Crystal record: Ba3SrFe2O9 (P-3m1)

The starting structure is a calculated one from the Alexandria database (agm004674406).

We optimised the atoms and lattice with plane-wave PBEsol in our DFT code, keeping the symmetry. We then ran the hybrid HSE06 (our DFT code) and r2SCAN+SOC (VASP) on the result.

Computing times, on virtual CPUs of a shared AMD EPYC server
Method | k-points | One run
PBEsol (our DFT code) | 5×5×3 | 83 s on 1 CPU
r2SCAN (our DFT code) | 5×5×3 | 72 s on 1 CPU
r2SCAN+SOC (VASP) | 5×5×3 | not given
TM (VASP) | 5×5×3 | not given
HSE06 (our DFT code) | 5×5×3 | 2.1 min on 4 CPUs
PBEsol+DMFT (w2dynamics) | 8×8×4 | not given
One run is the wall time to compute the 15-atom cell from scratch, at fixed geometry with those k-points, plus any analysis of its bands, orbitals and charges, which differs between methods. DMFT's k-points and times are for primitive cells, which can have fewer atoms, and one run covers its bands and all the iterations of its loop.

Bulk Ba3SrFe2O9 was computed with one antiparallel order, which can lower its symmetry. At its relaxed geometry under PBEsol, the parallel order ends about 25 meV per magnetic atom higher, and no other order was tried.

Band gap (eV): PBEsol gives 0.82, HSE06 gives 2.29, r2SCAN+SOC gives 1.23
Formation energy (eV/atom): PBEsol gives −2.169
Volume per atom (Å³): PBEsol gives 13.57
Bulk modulus (GPa): PBEsol gives 92
Shear modulus (GPa): PBEsol gives 57

In PBEsol the gap is indirect; the valence edge is mainly O p; the conduction edge is mainly Fe d and O p. LDA+U in the program GPAW has no result, as it didn't converge within the allowed steps. Dynamical mean-field theory (PBEsol+DMFT in w2dynamics; U = 7.2 eV and J = 0.82 eV on Fe d; a static U of 8 eV on O p) describes the paramagnet at 600 K. Such results depend on U and J, and a gap is typically 0.6 eV off. The paramagnet is an insulator, whose states are 13% Fe d just below the gap and 73% just above. It has a gap of about 1.8 eV and unscreened d moments of up to 2.9 μB.

At 0 K, PBEsol finds it unstable, with imaginary vibration at the zone centre (down to 178i cm⁻¹).

The crystal is trigonal (P-3m1). Its primitive cell in fractional coordinates:
a, b, c = 5.658, 5.658, 7.341 Å; α, β, γ = 90°, 90°, 120°
O 0.5 0 0
O 0 0.5 0
O 0.5 0.5 0
O 0.1833 0.8167 0.7068
O 0.8167 0.1833 0.2932
O 0.1833 0.3666 0.7068
O 0.8167 0.6334 0.2932
O 0.6334 0.8167 0.7068
O 0.3666 0.1833 0.2932
Fe 0.3333 0.6667 0.8392
Fe 0.6667 0.3333 0.1608
Sr 0 0 0.5
Ba 0 0 0
Ba 0.3333 0.6667 0.2913
Ba 0.6667 0.3333 0.7087